Relaxed structures: Ga6PAs2Sb3

One point defect at a time was put into Ga6PAs2Sb3: P-on-Ga antisite (next to 2 As and 2 Sb); Sb-on-As antisite (site 2 of 2); Sb interstitial. The perfect cell has 36 atoms. Its lattice was held, and the atoms relaxed.

Ga6PAs2Sb3 (Cm), relaxed in r2SCAN:
{"group": "Cm", "cell": {"a": 13.745, "b": 4.151, "c": 11.714, "beta": 115.21}, "sites": [["As", "2a", 0.333, 0.5, 0.7857], ["As", "2a", 0.4982, 0, 0.622], ["Ga", "2a", 0.168, 0.5, 0.8204], ["Ga", "2a", 0.1785, 0.5, 0.3329], ["Ga", "2a", 0.334, 0, 0.1856], ["Ga", "2a", 0.3417, 0, 0.6741], ["Ga", "2a", 0.4885, 0.5, 0.9887], ["Ga", "2a", 0.4894, 0.5, 0.4976], ["P", "2a", 0.3353, 0.5, 0.2977], ["Sb", "2a", 0.1673, 0, 0.9575], ["Sb", "2a", 0.1678, 0, 0.4612], ["Sb", "2a", 0.4985, 0, 0.1267]]}

A neutral P-on-Ga antisite (next to 2 As and 2 Sb) in Ga6PAs2Sb3 (Cm), 36-atom cell, relaxed in r2SCAN:
36
Lattice="6.8725 6.2266 0.0027 -6.8725 6.2266 -0.0027 -4.994 0 10.5956" pbc="T T T"
Ga -6.866 6.227 0.025
Ga 0.1 4.191 0.135
Ga 0.1 8.262 0.135
Sb -2.536 4.202 0.436
Sb -2.536 8.251 0.436
Sb 4.302 6.227 0.451
Ga -3.211 2.106 1.922
P -3.266 6.227 1.942
Ga -3.211 10.347 1.922
As -5.742 6.227 2.16
As 1.225 4.156 2.285
As 1.225 8.297 2.285
Ga 0.547 2.068 3.429
Ga 0.547 10.385 3.429
Ga 0.62 6.227 3.515
As -1.852 2.082 4.012
As -1.852 10.372 4.012
As -1.724 6.227 4.141
Ga -2.321 4.158 5.35
Ga -9.213 6.227 5.323
Ga -2.321 8.295 5.35
Sb -4.976 4.169 5.674
Sb -4.976 8.284 5.674
Sb 1.923 6.227 5.759
Ga 1.088 4.12 7.049
Ga -5.784 6.227 7.049
Ga 1.088 8.333 7.049
P -8.104 6.227 7.435
P -1.234 4.132 7.467
P -1.234 8.321 7.467
Ga -1.803 2.06 8.613
Ga -1.782 6.227 8.615
Ga -1.803 10.393 8.613
Sb -4.369 2.108 9.249
Sb -4.337 6.227 9.224
Sb -4.369 10.346 9.249

A neutral P-on-Ga antisite (next to 2 As and 2 Sb) in Ga6PAs2Sb3 (Cm), 36-atom cell, relaxed in PBEsol:
36
Lattice="6.8559 6.2086 0.0033 -6.8559 6.2086 -0.0033 -4.981 0 10.5717" pbc="T T T"
Ga 0.088 4.176 0.138
Ga -6.775 6.209 0.058
Ga 0.088 8.241 0.138
Sb -2.546 4.168 0.413
Sb -2.546 8.25 0.413
Sb 4.341 6.209 0.452
Ga -3.206 2.085 1.918
Ga 3.65 4.123 1.921
P -3.19 6.209 1.917
As -5.625 6.209 2.198
As 1.216 4.153 2.281
As 1.216 8.264 2.281
Ga 0.573 2.074 3.433
Ga 0.573 10.343 3.433
Ga 0.566 6.209 3.495
As -1.835 2.067 3.992
As -1.835 10.35 3.992
As -1.807 6.209 4.113
Ga -2.334 4.119 5.337
Ga -9.201 6.209 5.298
Ga -2.334 8.298 5.337
Sb -4.969 4.144 5.685
Sb 1.895 6.209 5.733
Sb -4.969 8.274 5.685
Ga 1.074 4.123 7.046
Ga -5.773 6.209 7.043
Ga 1.074 8.295 7.046
P -1.24 4.129 7.444
P -8.095 6.209 7.408
P -1.24 8.288 7.444
Ga -1.809 2.058 8.568
Ga -1.769 6.209 8.603
Ga -1.809 10.359 8.568
Sb -4.359 2.101 9.231
Sb -4.323 6.209 9.215
Sb -4.359 10.316 9.231

A neutral Sb-on-As antisite (site 2 of 2) in Ga6PAs2Sb3 (Cm), 36-atom cell, relaxed in r2SCAN:
36
Lattice="6.8725 6.2266 0.0027 -6.8725 6.2266 -0.0027 -4.994 0 10.5956" pbc="T T T"
Ga -6.839 6.227 -0.001
Ga 0.12 4.141 0.11
Ga 0.12 8.312 0.11
Sb -2.481 4.136 0.436
Sb 4.323 6.227 0.442
Sb -2.481 8.317 0.436
Ga 3.673 4.144 1.91
Ga -3.061 6.227 1.893
Ga 3.673 8.309 1.91
As 1.231 4.177 2.268
Sb -5.641 6.227 2.263
As 1.231 8.276 2.268
Ga 0.507 2.179 3.503
Ga 0.579 6.227 3.465
Ga 0.507 10.274 3.503
As -1.892 2.095 4.028
As -1.82 6.227 4.032
As -1.892 10.359 4.028
Ga -2.383 4.159 5.337
Ga -9.235 6.227 5.33
Ga -2.383 8.294 5.337
Sb -5.011 4.146 5.723
Sb 1.886 6.227 5.724
Sb -5.011 8.307 5.723
Ga 1.083 4.148 7.07
Ga -5.801 6.227 7.062
Ga 1.083 8.305 7.07
P -1.247 4.154 7.446
P -8.118 6.227 7.441
P -1.247 8.299 7.446
Ga -8.649 4.155 8.624
Ga -1.809 6.227 8.626
Ga -8.649 8.299 8.624
Sb -4.331 2.086 9.223
Sb -4.357 6.227 9.244
Sb -4.331 10.367 9.223

A neutral Sb-on-As antisite (site 2 of 2) in Ga6PAs2Sb3 (Cm), 36-atom cell, relaxed in PBEsol:
36
Lattice="6.8559 6.2086 0.0033 -6.8559 6.2086 -0.0033 -4.981 0 10.5717" pbc="T T T"
Ga -6.827 6.209 0.003
Ga 0.118 4.128 0.113
Ga 0.118 8.29 0.113
Sb -2.475 4.123 0.428
Sb 4.309 6.209 0.438
Sb -2.475 8.294 0.428
Ga -3.19 2.078 1.908
Ga -3.049 6.209 1.891
Ga -3.19 10.339 1.908
As 1.231 4.164 2.263
Sb -5.623 6.209 2.259
As 1.231 8.253 2.263
Ga 0.5 2.174 3.5
Ga 0.573 6.209 3.461
Ga 0.5 10.243 3.5
As -1.892 2.088 4.022
As -1.818 6.209 4.025
As -1.892 10.329 4.022
Ga -2.373 4.148 5.328
Ga -9.206 6.209 5.319
Ga -2.373 8.269 5.328
Sb -4.995 4.135 5.708
Sb 1.886 6.209 5.709
Sb -4.995 8.282 5.708
Ga 1.072 4.137 7.058
Ga -5.795 6.209 7.052
Ga 1.072 8.28 7.058
P -1.249 4.142 7.432
P -8.103 6.209 7.426
P -1.249 8.275 7.432
Ga -8.618 4.142 8.597
Ga -1.796 6.209 8.6
Ga -8.618 8.275 8.597
Sb -4.316 2.08 9.194
Sb -4.342 6.209 9.217
Sb -4.316 10.337 9.194

A neutral Sb interstitial in Ga6PAs2Sb3 (Cm), 36-atom cell, relaxed in r2SCAN:
37
Lattice="6.8725 6.2266 0.0027 -6.8725 6.2266 -0.0027 -4.994 0 10.5956" pbc="T T T"
Ga 0.121 4.076 0.108
Ga 0.041 8.257 0.134
Ga -0.102 12.262 0.314
Sb -2.508 4.129 0.47
Sb 4.203 6.219 0.535
Sb -2.556 8.191 0.564
Ga -3.213 2.098 1.982
Ga 3.598 4.103 1.95
Ga -3.273 6.135 1.971
As 1.178 4.135 2.291
As 1.203 8.325 2.276
As -5.702 6.182 2.358
Ga 0.53 6.248 3.431
Ga 0.526 2.078 3.467
Ga 0.547 10.339 3.546
As -1.883 6.303 3.973
As -1.874 10.4 3.998
As -1.838 2.133 4.055
Ga -2.32 4.255 5.268
Ga -9.189 6.253 5.26
Ga -2.411 8.361 5.301
Sb 1.974 6.32 5.626
Sb -5.034 8.325 5.728
Sb -4.92 4.163 5.774
Ga 1.268 4.271 7.017
P -0.961 4.941 7.065
Ga -5.749 6.236 7.102
Ga 1.127 8.305 7.087
P -8.075 5.978 7.348
P -1.217 8.497 7.365
Ga -1.754 6.642 8.627
Ga -1.803 10.345 8.677
Ga -8.925 7.495 8.804
Sb -1.865 3.736 8.985
Sb -4.318 6.205 9.274
Sb -4.373 10.348 9.301
Sb -4.561 1.81 9.408

A neutral Sb interstitial in Ga6PAs2Sb3 (Cm), 36-atom cell, relaxed in PBEsol:
37
Lattice="6.8559 6.2086 0.0033 -6.8559 6.2086 -0.0033 -4.981 0 10.5717" pbc="T T T"
Ga 0.139 4.052 0.1
Ga 0.051 8.228 0.135
Ga -0.11 12.207 0.335
Sb -2.487 4.118 0.461
Sb 4.18 6.198 0.529
Sb -2.548 8.165 0.539
Ga 3.59 4.079 1.937
Ga -3.203 2.097 1.977
Ga -3.262 6.114 1.96
As 1.177 4.123 2.286
As 1.202 8.3 2.276
As -5.684 6.161 2.365
Ga 0.524 6.228 3.423
Ga 0.519 2.072 3.456
Ga 0.553 10.303 3.551
As -1.84 2.127 4.047
As -1.882 6.284 3.967
As -1.867 10.371 3.98
Ga -9.177 6.233 5.24
Ga -2.31 4.238 5.27
Ga -2.406 8.341 5.281
Sb 1.959 6.286 5.618
Sb -5.019 8.303 5.708
Sb -4.899 4.14 5.771
Ga 1.256 4.243 7.022
P -0.957 4.952 7.059
Ga -5.725 6.219 7.078
Ga 1.121 8.269 7.074
P -8.045 5.968 7.312
P -1.214 8.497 7.336
Ga -1.74 6.654 8.608
Ga -1.79 10.335 8.659
Ga -8.906 7.48 8.768
Sb -1.909 3.758 8.993
Sb -4.297 6.18 9.246
Sb -4.35 10.32 9.287
Sb -4.557 1.782 9.39
